Relaxed structures: Ag2In3Sn

In Ag2In3Sn, every In atom was replaced by Ga, Pd or Cd. Each began in the structure of Ag2In3Sn, and the atoms and the lattice relaxed within its symmetry.

Ag2In3Sn (C2/m), unstable to distortion according to a learned potential, relaxed in PBEsol (VASP):
{"group": "C2/m", "cell": {"a": 10.032, "b": 4.439, "c": 6.17, "beta": 105.91}, "sites": [["Ag", "4i", 0.1807, 0.5, 0.3463], ["In", "2c", 0, 0, 0.5], ["In", "4i", 0.1692, 0.5, 0.8218], ["Sn", "2a", 0, 0, 0]]}

Ag2In3Sn (C2/m), unstable to distortion according to a learned potential, relaxed in rSCAN (VASP):
{"group": "C2/m", "cell": {"a": 10.209, "b": 4.476, "c": 6.203, "beta": 105.37}, "sites": [["Ag", "4i", 0.182, 0.5, 0.3503], ["In", "2c", 0, 0, 0.5], ["In", "4i", 0.1696, 0.5, 0.8248], ["Sn", "2a", 0, 0, 0]]}

Ag2In3Sn (C2/m), unstable to distortion according to a learned potential, relaxed in optB88-vdW (SIESTA):
{"group": "C2/m", "cell": {"a": 10.251, "b": 4.563, "c": 6.406, "beta": 105.97}, "sites": [["Ag", "4i", 0.1804, 0.5, 0.351], ["In", "2c", 0, 0, 0.5], ["In", "4i", 0.1686, 0.5, 0.8221], ["Sn", "2a", 0, 0, 0]]}

Ag2Ga3Sn (C2/m), relaxed in PBEsol (VASP):
{"group": "C2/m", "cell": {"a": 9.583, "b": 4.192, "c": 5.795, "beta": 106.67}, "sites": [["Ag", "4i", 0.1835, 0.5, 0.3339], ["Ga", "2c", 0, 0, 0.5], ["Ga", "4i", 0.1615, 0.5, 0.8113], ["Sn", "2a", 0, 0, 0]]}

Ag2Ga3Sn (C2/m), relaxed in optB88-vdW (SIESTA):
{"group": "C2/m", "cell": {"a": 9.807, "b": 4.336, "c": 6.032, "beta": 106.49}, "sites": [["Ag", "4i", 0.1821, 0.5, 0.3369], ["Ga", "2c", 0, 0, 0.5], ["Ga", "4i", 0.1614, 0.5, 0.8089], ["Sn", "2a", 0, 0, 0]]}

Ag2Pd3Sn (C2/m), relaxed in PBEsol (VASP):
{"group": "C2/m", "cell": {"a": 8.46, "b": 4.165, "c": 5.575, "beta": 102.06}, "sites": [["Ag", "4i", 0.1707, 0.5, 0.3463], ["Pd", "2c", 0, 0, 0.5], ["Pd", "4i", 0.1634, 0.5, 0.8418], ["Sn", "2a", 0, 0, 0]]}

Ag2Pd3Sn (C2/m), relaxed in optB88-vdW (SIESTA):
{"group": "C2/m", "cell": {"a": 8.546, "b": 4.304, "c": 5.682, "beta": 100.5}, "sites": [["Ag", "4i", 0.1706, 0.5, 0.3499], ["Pd", "2c", 0, 0, 0.5], ["Pd", "4i", 0.1637, 0.5, 0.844], ["Sn", "2a", 0, 0, 0]]}

Ag2Cd3Sn (C2/m), relaxed in PBEsol (VASP):
{"group": "C2/m", "cell": {"a": 9.616, "b": 4.248, "c": 6.182, "beta": 107.92}, "sites": [["Ag", "4i", 0.173, 0.5, 0.3427], ["Cd", "2c", 0, 0, 0.5], ["Cd", "4i", 0.1671, 0.5, 0.8177], ["Sn", "2a", 0, 0, 0]]}

Ag2Cd3Sn (C2/m), relaxed in rSCAN (VASP):
{"group": "C2/m", "cell": {"a": 9.79, "b": 4.32, "c": 6.161, "beta": 107.26}, "sites": [["Ag", "4i", 0.1751, 0.5, 0.3436], ["Cd", "2c", 0, 0, 0.5], ["Cd", "4i", 0.1676, 0.5, 0.8191], ["Sn", "2a", 0, 0, 0]]}

Ag2Cd3Sn (C2/m), relaxed in optB88-vdW (SIESTA):
{"group": "C2/m", "cell": {"a": 9.765, "b": 4.333, "c": 6.366, "beta": 108.04}, "sites": [["Ag", "4i", 0.1746, 0.5, 0.346], ["Cd", "2c", 0, 0, 0.5], ["Cd", "4i", 0.1657, 0.5, 0.8156], ["Sn", "2a", 0, 0, 0]]}

Ag2Cd3Sn (C2/m), held on the lattice of Ag2In3Sn, relaxed in r2SCAN (VASP):
{"group": "C2/m", "cell": {"a": 10.26, "b": 4.477, "c": 6.167, "beta": 104.88}, "sites": [["Ag", "4i", 0.1843, 0.5, 0.3498], ["Cd", "2c", 0, 0, 0.5], ["Cd", "4i", 0.17, 0.5, 0.8229], ["Sn", "2a", 0, 0, 0]]}

Ag2Cd3Sn (C2/m), held on the lattice of Ag2In3Sn, relaxed in PBEsol (VASP):
{"group": "C2/m", "cell": {"a": 10.031, "b": 4.439, "c": 6.171, "beta": 105.92}, "sites": [["Ag", "4i", 0.1822, 0.5, 0.3466], ["Cd", "2c", 0, 0, 0.5], ["Cd", "4i", 0.169, 0.5, 0.8196], ["Sn", "2a", 0, 0, 0]]}

Ag2Cd3Sn (C2/m), held on the lattice of Ag2In3Sn, relaxed in optB88-vdW (SIESTA):
{"group": "C2/m", "cell": {"a": 10.25, "b": 4.563, "c": 6.406, "beta": 105.98}, "sites": [["Ag", "4i", 0.1855, 0.5, 0.3508], ["Cd", "2c", 0, 0, 0.5], ["Cd", "4i", 0.1673, 0.5, 0.8154], ["Sn", "2a", 0, 0, 0]]}
